Relaxed structures: VNi2Ga

One point defect at a time was put into VNi2Ga: Ni vacancy; Ga vacancy; N interstitial. The perfect cell has 32 atoms. Its lattice was held, and the atoms relaxed.

VNi2Ga (P63/mmc), relaxed in r2SCAN:
{"group": "P6_3/mmc", "cell": {"a": 3.947, "c": 7.325}, "sites": [["Ga", "2a", 0, 0, 0], ["Ni", "4f", "1/3", "2/3", 0.5861], ["V", "2c", "1/3", "2/3", 0.25]]}

VNi2Ga (P63/mmc), relaxed in PBEsol:
{"group": "P6_3/mmc", "cell": {"a": 3.936, "c": 7.296}, "sites": [["Ga", "2a", 0, 0, 0], ["Ni", "4f", "1/3", "2/3", 0.5862], ["V", "2c", "1/3", "2/3", 0.25]]}

A neutral Ni vacancy in VNi2Ga (P63/mmc), 32-atom cell, spin-polarized, relaxed in r2SCAN (doubtful):
{"group": "P3m1", "cell": {"a": 7.894, "c": 7.325}, "sites": [["Ga", "1c", "2/3", "1/3", 0.5141], ["Ga", "1c", "2/3", "1/3", 0.9747], ["Ga", "3d", 0.1538, 0.3076, 0.4612], ["Ga", "3d", 0.1549, 0.3098, 0.0275], ["Ni", "1a", 0, 0, 0.2401], ["Ni", "1b", "1/3", "2/3", 0.5784], ["Ni", "1b", "1/3", "2/3", 0.9119], ["Ni", "3d", 0.3335, 0.1668, 0.9072], ["Ni", "3d", 0.334, 0.167, 0.5831], ["Ni", "3d", 0.5003, 0.0007, 0.412], ["Ni", "3d", 0.5007, 0.0014, 0.0779], ["V", "1a", 0, 0, 0.746], ["V", "1b", "1/3", "2/3", 0.2454], ["V", "3d", 0.0138, 0.5069, 0.7448], ["V", "3d", 0.3581, 0.179, 0.2448]]}

A neutral Ni vacancy in VNi2Ga (P63/mmc), 32-atom cell, spin-polarized, relaxed in PBEsol:
{"group": "P3m1", "cell": {"a": 7.873, "c": 7.296}, "sites": [["Ga", "1c", "2/3", "1/3", 0.5151], ["Ga", "1c", "2/3", "1/3", 0.9727], ["Ga", "3d", 0.1503, 0.3006, 0.4601], ["Ga", "3d", 0.1551, 0.3102, 0.0259], ["Ni", "1a", 0, 0, 0.2262], ["Ni", "1b", "1/3", "2/3", 0.5789], ["Ni", "1b", "1/3", "2/3", 0.9119], ["Ni", "3d", 0, 0.5, 0.0789], ["Ni", "3d", 0.0025, 0.5013, 0.4129], ["Ni", "3d", 0.3325, 0.1663, 0.9075], ["Ni", "3d", 0.3343, 0.1671, 0.5859], ["V", "1a", 0, 0, 0.7503], ["V", "1b", "1/3", "2/3", 0.2467], ["V", "3d", 0.0137, 0.5068, 0.7451], ["V", "3d", 0.3591, 0.1795, 0.2454]]}

A neutral Ga vacancy in VNi2Ga (P63/mmc), 32-atom cell, relaxed in r2SCAN:
{"group": "P-3m1", "cell": {"a": 7.894, "c": 7.325}, "sites": [["Ga", "1b", 0, 0, 0.5], ["Ga", "3e", 0, 0.5, 0], ["Ga", "3f", 0, 0.5, 0.5], ["Ni", "2d", "1/3", "2/3", 0.0877], ["Ni", "2d", "1/3", "2/3", 0.4159], ["Ni", "6i", 0.159, 0.318, 0.9152], ["Ni", "6i", 0.1667, 0.3335, 0.5876], ["V", "2d", "1/3", "2/3", 0.7528], ["V", "6i", 0.1642, 0.3284, 0.2469]]}

A neutral Ga vacancy in VNi2Ga (P63/mmc), 32-atom cell, relaxed in PBEsol:
{"group": "P-3m1", "cell": {"a": 7.873, "c": 7.296}, "sites": [["Ga", "1b", 0, 0, 0.5], ["Ga", "3e", 0, 0.5, 0], ["Ga", "3f", 0, 0.5, 0.5], ["Ni", "2d", "1/3", "2/3", 0.0878], ["Ni", "2d", "1/3", "2/3", 0.4159], ["Ni", "6i", 0.1583, 0.3166, 0.9148], ["Ni", "6i", 0.1667, 0.3333, 0.5877], ["V", "2d", "1/3", "2/3", 0.7533], ["V", "6i", 0.1643, 0.3285, 0.2471]]}

A neutral N interstitial in VNi2Ga (P63/mmc), 32-atom cell, relaxed in r2SCAN:
{"group": "Amm2", "cell": {"a": 7.325, "b": 7.894, "c": 13.673}, "sites": [["Ga", "4c", 0.2489, 0, 0.4999], ["Ga", "4c", 0.2794, 0, 0.9987], ["Ga", "8f", 0.2531, 0.2472, 0.749], ["N", "2a", 0, 0, 0.0735], ["Ni", "4c", 0.1629, 0, 0.6669], ["Ni", "4c", 0.1685, 0, 0.1749], ["Ni", "4c", 0.3366, 0, 0.3331], ["Ni", "4c", 0.3366, 0, 0.8311], ["Ni", "8f", 0.1653, 0.2497, 0.4147], ["Ni", "8f", 0.3375, 0.2464, 0.5828], ["V", "2a", 0, 0, 0.3403], ["V", "2a", 0, 0, 0.8315], ["V", "2b", 0.5, 0, 0.1675], ["V", "2b", 0.5, 0, 0.6661], ["V", "4d", 0, 0.2403, 0.0735], ["V", "4e", 0.5, 0.2473, 0.4157]]}

A neutral N interstitial in VNi2Ga (P63/mmc), 32-atom cell, relaxed in PBEsol:
{"group": "Amm2", "cell": {"a": 7.296, "b": 7.873, "c": 13.636}, "sites": [["Ga", "4c", 0.2471, 0, 0.4999], ["Ga", "4c", 0.2812, 0, 0.9988], ["Ga", "8f", 0.253, 0.2474, 0.749], ["N", "2a", 0, 0, 0.072], ["Ni", "4c", 0.1629, 0, 0.6671], ["Ni", "4c", 0.1678, 0, 0.1743], ["Ni", "4c", 0.3365, 0, 0.3332], ["Ni", "4c", 0.337, 0, 0.8312], ["Ni", "8f", 0.1651, 0.2495, 0.9147], ["Ni", "8f", 0.3375, 0.2463, 0.5828], ["V", "2a", 0, 0, 0.3397], ["V", "2a", 0, 0, 0.8323], ["V", "2b", 0.5, 0, 0.1682], ["V", "2b", 0.5, 0, 0.666], ["V", "4d", 0, 0.2408, 0.0742], ["V", "4e", 0.5, 0.2467, 0.4155]]}
